Relaxed structures: MoS2

Sheets with different numbers of (0001) layers were taken from layered MoS2, stacked as in the bulk. Each sheet stands free in vacuum, and its atoms and in-plane lattice relaxed.

A sheet of MoS2 (R3m), 1 layer, relaxed in LDA (SIESTA):
3
Lattice="3.128 0 0 -1.564 2.7089 0 0 0 16.126" pbc="T T F"
S 1.564 0.903 6.499
Mo 0 0 8.063
S 1.564 0.903 9.627

A sheet of MoS2 (R3m), 2 layers, relaxed in LDA (SIESTA):
6
Lattice="3.1309 0 0 -1.5655 2.7115 0 0 0 22.113" pbc="T T F"
S 1.565 0.904 6.52
Mo 0 0 8.082
S 1.565 0.904 9.646
S 0 0 12.467
Mo 0 1.808 14.03
S 0 0 15.593

A sheet of MoS2 (R3m), 3 layers, relaxed in LDA (SIESTA):
9
Lattice="3.1318 0 0 -1.5659 2.7122 0 0 0 28.0999" pbc="T T F"
S 1.566 0.904 6.541
Mo 0 0 8.103
S 1.566 0.904 9.666
S 0 0 12.487
Mo 0 1.808 14.049
S 0 0 15.612
S 0 1.808 18.434
Mo 1.566 0.904 19.997
S 0 1.808 21.559
